Relaxed structures: YSc3AlN5

In YSc3AlN5, every Y atom was replaced by Ga or In. Each began in the structure of YSc3AlN5, and the atoms and the lattice relaxed within its symmetry.

YSc3AlN5 (Cm), relaxed in MS2 (VASP):
{"group": "Cm", "cell": {"a": 10.575, "b": 3.19, "c": 7.813, "beta": 119.0}, "sites": [["Al", "2a", 0.3906, 0, 0.5842], ["N", "2a", 0.1083, 0.5, 0.8944], ["N", "2a", 0.2086, 0, 0.3186], ["N", "2a", 0.3014, 0.5, 0.6856], ["N", "2a", 0.3984, 0, 0.1096], ["N", "2a", 0.4931, 0.5, 0.5075], ["Sc", "2a", 0.0988, 0.5, 0.4056], ["Sc", "2a", 0.198, 0, 0.7928], ["Sc", "2a", 0.3021, 0.5, 0.2074], ["Y", "2a", 0.0006, 0, 0.9943]]}

YSc3AlN5 (Cm), relaxed in vdW-DF (SIESTA):
{"group": "Cm", "cell": {"a": 10.715, "b": 3.236, "c": 7.936, "beta": 119.29}, "sites": [["Al", "2a", 0.3923, 0, 0.587], ["N", "2a", 0.1047, 0.5, 0.8896], ["N", "2a", 0.2089, 0, 0.3177], ["N", "2a", 0.3002, 0.5, 0.6856], ["N", "2a", 0.3977, 0, 0.1099], ["N", "2a", 0.4945, 0.5, 0.5059], ["Sc", "2a", 0.1022, 0.5, 0.407], ["Sc", "2a", 0.1944, 0, 0.7918], ["Sc", "2a", 0.3052, 0.5, 0.2099], ["Y", "2a", 0.4999, 0.5, 0.9955]]}

GaSc3AlN5 (Cm), relaxed in r2SCAN (VASP):
{"group": "Cm", "cell": {"a": 10.176, "b": 3.085, "c": 7.59, "beta": 118.24}, "sites": [["Al", "2a", 0.4001, 0, 0.5994], ["Ga", "2a", 0.49, 0.5, 0.9835], ["N", "2a", 0.0903, 0.5, 0.8958], ["N", "2a", 0.2123, 0, 0.3184], ["N", "2a", 0.3088, 0.5, 0.6978], ["N", "2a", 0.4042, 0, 0.0962], ["N", "2a", 0.4963, 0.5, 0.5087], ["Sc", "2a", 0.1013, 0.5, 0.4006], ["Sc", "2a", 0.1985, 0, 0.7978], ["Sc", "2a", 0.2983, 0.5, 0.2016]]}

GaSc3AlN5 (Cm), relaxed in MS2 (VASP):
{"group": "Cm", "cell": {"a": 10.155, "b": 3.088, "c": 7.586, "beta": 118.35}, "sites": [["Al", "2a", 0.4008, 0, 0.6004], ["Ga", "2a", 0.4919, 0.5, 0.986], ["N", "2a", 0.0902, 0.5, 0.8952], ["N", "2a", 0.2109, 0, 0.3169], ["N", "2a", 0.3092, 0.5, 0.6978], ["N", "2a", 0.4036, 0, 0.0963], ["N", "2a", 0.4958, 0.5, 0.5084], ["Sc", "2a", 0.1007, 0.5, 0.4012], ["Sc", "2a", 0.1997, 0, 0.7978], ["Sc", "2a", 0.2972, 0.5, 0.2]]}

GaSc3AlN5 (Cm), relaxed in vdW-DF (SIESTA):
{"group": "Cm", "cell": {"a": 10.329, "b": 3.137, "c": 7.704, "beta": 118.39}, "sites": [["Al", "2a", 0.4006, 0, 0.5997], ["Ga", "2a", 0.4915, 0.5, 0.9859], ["N", "2a", 0.092, 0.5, 0.8944], ["N", "2a", 0.2113, 0, 0.3173], ["N", "2a", 0.3075, 0.5, 0.6968], ["N", "2a", 0.4023, 0, 0.0984], ["N", "2a", 0.497, 0.5, 0.5076], ["Sc", "2a", 0.1007, 0.5, 0.4], ["Sc", "2a", 0.1991, 0, 0.7975], ["Sc", "2a", 0.2981, 0.5, 0.2023]]}

InSc3AlN5 (Cm), relaxed in MS2 (VASP):
{"group": "Cm", "cell": {"a": 10.377, "b": 3.161, "c": 7.74, "beta": 119.22}, "sites": [["Al", "2a", 0.0992, 0.5, 0.4024], ["In", "2a", 0.0003, 0, 0.0033], ["N", "2a", 0.0051, 0, 0.494], ["N", "2a", 0.1046, 0.5, 0.894], ["N", "2a", 0.1951, 0, 0.3119], ["N", "2a", 0.2913, 0.5, 0.6824], ["N", "2a", 0.4034, 0, 0.1171], ["Sc", "2a", 0.2014, 0, 0.795], ["Sc", "2a", 0.299, 0.5, 0.204], ["Sc", "2a", 0.4005, 0, 0.5959]]}

InSc3AlN5 (Cm), relaxed in vdW-DF (SIESTA):
{"group": "Cm", "cell": {"a": 10.547, "b": 3.214, "c": 7.871, "beta": 119.33}, "sites": [["Al", "2a", 0.4003, 0, 0.5972], ["In", "2a", 0.4989, 0.5, 0.9971], ["N", "2a", 0.0959, 0.5, 0.8796], ["N", "2a", 0.2094, 0, 0.3177], ["N", "2a", 0.3027, 0.5, 0.6868], ["N", "2a", 0.3941, 0, 0.1076], ["N", "2a", 0.4959, 0.5, 0.5043], ["Sc", "2a", 0.1023, 0.5, 0.4052], ["Sc", "2a", 0.198, 0, 0.7958], ["Sc", "2a", 0.3023, 0.5, 0.2087]]}
